Relaxed structures: CsRbAg2ZrTe4

One point defect at a time was put into CsRbAg2ZrTe4: Ag-on-Zr antisite; Ag vacancy (site 2 of 2). The perfect cell has 36 atoms. Its lattice was held, and the atoms relaxed.

CsRbAg2ZrTe4 (P2), relaxed in r2SCAN:
{"group": "P2", "cell": {"a": 6.591, "b": 6.579, "c": 8.247, "beta": 112.62}, "sites": [["Ag", "1b", 0, 0.7417, 0.5], ["Ag", "1d", 0.5, 0.2402, 0.5], ["Cs", "1a", 0, 0.0009, 0], ["Rb", "1c", 0.5, 0.4873, 0], ["Te", "2e", 0.1563, 0.4993, 0.2881], ["Te", "2e", 0.3628, 0.9797, 0.7129], ["Zr", "1d", 0.5, 0.7392, 0.5]]}

CsRbAg2ZrTe4 (P2), relaxed in PBEsol:
{"group": "P2", "cell": {"a": 6.461, "b": 6.454, "c": 8.06, "beta": 112.89}, "sites": [["Ag", "1b", 0, 0.7418, 0.5], ["Ag", "1d", 0.5, 0.2403, 0.5], ["Cs", "1a", 0, 0.9987, 0], ["Rb", "1c", 0.5, 0.4882, 0], ["Te", "2e", 0.1499, 0.4957, 0.2847], ["Te", "2e", 0.3615, 0.9837, 0.7164], ["Zr", "1d", 0.5, 0.7394, 0.5]]}

CsRbAg2ZrTe4 (P2), relaxed in r2SCAN+rVV10:
{"group": "P2", "cell": {"a": 6.517, "b": 6.507, "c": 8.135, "beta": 112.84}, "sites": [["Ag", "1b", 0, 0.7422, 0.5], ["Ag", "1d", 0.5, 0.2405, 0.5], ["Cs", "1a", 0, 0.0007, 0], ["Rb", "1c", 0.5, 0.4854, 0], ["Te", "2e", 0.1513, 0.4973, 0.2847], ["Te", "2e", 0.3628, 0.9822, 0.7164], ["Zr", "1d", 0.5, 0.7395, 0.5]]}

A neutral Ag-on-Zr antisite in CsRbAg2ZrTe4 (P2), 36-atom cell, spin-polarized, relaxed in r2SCAN:
36
Lattice="-3.3911 6.5791 -7.6251 3.3911 6.5791 7.6251 9.791 0 -7.5764" pbc="T T T"
Ag 4.801 4.923 -11.38
Te -0.079 6.448 -9.825
Te 6.518 6.49 -9.762
Rb 6.512 9.827 -7.738
Rb 6.513 3.208 -7.597
Cs 3.2 6.595 -7.601
Cs 9.796 6.552 -7.435
Te 9.826 3.198 -5.439
Te 3.298 3.298 -5.407
Te 6.479 6.448 -5.376
Te -0.118 6.49 -5.439
Te 3.321 9.861 -5.409
Te 9.889 9.898 -5.356
Ag 4.897 1.584 -3.81
Ag 8.217 4.833 -3.796
Zr -1.696 4.914 -3.813
Ag 1.599 4.923 -3.821
Zr 4.884 4.869 -3.773
Ag -1.696 8.225 -3.813
Ag 4.894 8.163 -3.767
Ag 1.574 11.412 -3.78
Zr 4.907 11.448 -3.804
Te -0.098 3.319 -2.22
Te 6.47 3.282 -2.167
Te 9.931 6.433 -2.234
Te 3.295 6.46 -2.153
Te 6.493 9.877 -2.17
Te -0.035 9.777 -2.138
Cs 6.591 6.584 0.024
Rb 3.278 9.787 0.021
Rb 3.279 3.248 0.161
Te 9.887 6.46 2.202
Te 3.251 6.433 2.283
Ag 1.696 4.662 3.813
Ag 1.696 8.197 3.813
Cs 3.386 6.552 7.484

A neutral Ag-on-Zr antisite in CsRbAg2ZrTe4 (P2), 36-atom cell, spin-polarized, relaxed in PBEsol (doubtful):
36
Lattice="-3.3113 6.4535 -7.4315 3.3113 6.4535 7.4315 9.61 0 -7.4059" pbc="T T T"
Te -0.081 6.353 -9.532
Te 6.382 6.358 -9.523
Rb 6.387 9.656 -7.574
Rb 6.407 3.13 -7.405
Cs 3.149 6.459 -7.419
Cs 9.641 6.412 -7.311
Te 3.209 3.197 -5.304
Te 9.682 3.185 -5.321
Te -0.083 6.358 -5.314
Te 6.38 6.353 -5.306
Te 9.672 9.638 -5.278
Te 3.229 9.652 -5.291
Ag 4.799 1.549 -3.712
Zr -1.656 4.775 -3.716
Ag 1.571 4.79 -3.705
Zr 4.797 4.776 -3.708
Ag 8.043 4.763 -3.726
Ag -1.656 8.027 -3.716
Ag 4.811 8.002 -3.694
Ag 1.567 11.216 -3.68
Zr 4.813 11.23 -3.697
Ag 8.039 11.244 -3.7
Te -0.062 3.184 -2.128
Te 6.381 3.198 -2.115
Te 3.216 6.361 -2.102
Te 9.648 6.372 -2.12
Te -0.072 9.638 -2.085
Te 6.401 9.65 -2.102
Cs 6.461 6.438 0.013
Rb 3.203 9.584 -0.001
Rb 3.223 3.202 0.168
Te 3.274 6.372 2.145
Te 9.706 6.361 2.127
Ag 1.656 4.764 3.716
Ag 1.656 7.991 3.716
Cs 3.281 6.412 7.337

A neutral Ag-on-Zr antisite in CsRbAg2ZrTe4 (P2), 36-atom cell, spin-polarized, relaxed in r2SCAN+rVV10:
36
Lattice="-3.3426 6.5075 -7.5049 3.3426 6.5075 7.5049 9.692 0 -7.4752" pbc="T T T"
Te -0.084 6.396 -9.643
Te 6.449 6.424 -9.606
Rb 6.447 9.705 -7.596
Rb 6.447 3.155 -7.498
Cs 3.175 6.525 -7.49
Cs 9.703 6.481 -7.373
Te 3.252 3.246 -5.356
Te 9.733 3.18 -5.393
Te -0.099 6.424 -5.374
Te 6.434 6.396 -5.337
Te 3.26 9.744 -5.348
Te 9.763 9.752 -5.311
Zr -1.671 4.841 -3.752
Ag 1.587 4.858 -3.76
Ag -1.671 8.134 -3.752
Ag 4.844 1.569 -3.748
Zr 4.843 4.819 -3.731
Ag 8.146 4.8 -3.748
Ag 4.848 8.076 -3.727
Ag 1.546 11.308 -3.727
Zr 4.849 11.326 -3.744
Ag 8.105 11.365 -3.715
Te -0.071 3.245 -2.164
Te 6.432 3.236 -2.127
Te 3.254 6.405 -2.113
Te 9.795 6.386 -2.136
Te -0.041 9.687 -2.082
Te 6.44 9.753 -2.12
Cs 6.517 6.507 0.015
Rb 3.245 9.662 0.022
Rb 3.245 3.197 0.121
Te 9.781 6.405 2.142
Te 3.24 6.386 2.166
Ag 1.671 4.685 3.752
Ag 1.671 8.068 3.752
Cs 3.331 6.481 7.403

A neutral Ag vacancy (site 2 of 2) in CsRbAg2ZrTe4 (P2), 36-atom cell, relaxed in r2SCAN:
35
Lattice="-3.3911 6.5791 -7.6251 3.3911 6.5791 7.6251 9.791 0 -7.5764" pbc="T T T"
Te 6.525 6.429 -9.778
Te -0.063 6.47 -9.811
Rb 6.56 3.236 -7.571
Cs 3.2 6.574 -7.601
Cs 9.78 6.599 -7.595
Rb 6.495 9.753 -7.649
Te 3.349 3.273 -5.425
Te 9.914 3.305 -5.378
Te -0.125 6.429 -5.424
Te 6.463 6.47 -5.39
Te 3.295 9.871 -5.403
Te 9.88 9.855 -5.368
Ag 1.594 4.87 -3.863
Ag 4.936 1.576 -3.804
Zr -1.696 4.87 -3.813
Zr 4.901 4.86 -3.787
Ag 8.205 4.885 -3.812
Ag 4.855 8.155 -3.773
Zr 4.89 11.439 -3.79
Ag 1.586 11.464 -3.764
Ag 8.197 11.45 -3.713
Te -0.089 3.276 -2.208
Te 6.496 3.292 -2.173
Te 3.294 6.412 -2.173
Te 9.893 6.463 -2.157
Te -0.123 9.884 -2.198
Te 6.442 9.852 -2.152
Cs 0.011 0.02 0.019
Cs 6.591 6.591 0.024
Rb 3.231 9.816 -0.005
Rb 3.296 3.174 0.072
Te 9.888 6.412 2.222
Te 3.29 6.463 2.205
Zr 1.696 4.862 3.813
Ag 1.696 8.166 3.813

A neutral Ag vacancy (site 2 of 2) in CsRbAg2ZrTe4 (P2), 36-atom cell, relaxed in PBEsol:
35
Lattice="-3.3113 6.4535 -7.4315 3.3113 6.4535 7.4315 9.61 0 -7.4059" pbc="T T T"
Te -0.066 6.365 -9.539
Te 6.405 6.355 -9.542
Rb 6.381 9.576 -7.46
Rb 6.437 3.183 -7.402
Cs 3.149 6.441 -7.419
Cs -3.301 6.452 -7.423
Cs 9.6 6.452 -7.414
Te 3.254 3.192 -5.322
Te 9.71 3.198 -5.272
Te -0.107 6.355 -5.296
Te 6.365 6.365 -5.298
Te 9.662 9.645 -5.281
Te 3.213 9.659 -5.3
Ag 1.567 4.784 -3.764
Ag 4.834 1.547 -3.717
Zr -1.656 4.773 -3.716
Zr 4.808 4.769 -3.703
Ag 8.048 4.784 -3.73
Ag 4.776 8 -3.689
Ag 1.562 11.238 -3.676
Zr 4.802 11.223 -3.703
Ag 8.043 11.237 -3.642
Te -0.052 3.192 -2.125
Te 6.397 3.205 -2.106
Te 3.215 6.319 -2.099
Te 9.677 6.363 -2.096
Te 6.356 9.645 -2.084
Te -0.1 9.651 -2.134
Cs 6.461 6.451 0.013
Rb 3.173 9.636 -0.004
Rb 3.229 3.123 0.054
Te 9.706 6.319 2.125
Te 3.244 6.363 2.122
Zr 1.656 4.774 3.716
Ag 1.656 8.01 3.716

A neutral Ag vacancy (site 2 of 2) in CsRbAg2ZrTe4 (P2), 36-atom cell, relaxed in r2SCAN+rVV10:
35
Lattice="-3.3426 6.5075 -7.5049 3.3426 6.5075 7.5049 9.692 0 -7.4752" pbc="T T T"
Ag 4.771 4.839 -11.173
Te -0.062 6.406 -9.634
Te 6.464 6.424 -9.638
Rb 6.483 3.189 -7.482
Cs 3.175 6.509 -7.49
Cs 9.682 6.514 -7.471
Rb 6.441 9.642 -7.521
Te 3.288 3.23 -5.37
Te 3.253 9.75 -5.353
Te 9.798 3.209 -5.315
Te -0.115 6.424 -5.342
Te 6.411 6.406 -5.347
Te 9.76 9.747 -5.324
Ag 4.875 1.561 -3.751
Zr -1.671 4.839 -3.752
Ag 1.578 4.839 -3.807
Ag 8.117 4.816 -3.772
Zr 4.848 4.81 -3.735
Ag 4.817 8.069 -3.724
Ag 1.575 11.323 -3.704
Zr 4.844 11.317 -3.74
Te -0.068 3.24 -2.151
Te -0.106 9.717 -2.161
Te 6.439 3.242 -2.122
Te 3.253 6.366 -2.117
Te 9.774 6.394 -2.119
Te 6.404 9.738 -2.105
Cs 0.01 0.006 -0.005
Rb 3.251 3.134 0.045
Cs 6.517 6.518 0.015
Rb 3.209 9.697 0.007
Te 3.261 6.394 2.148
Te 9.782 6.366 2.147
Zr 1.671 4.788 3.752
Ag 1.671 8.078 3.752
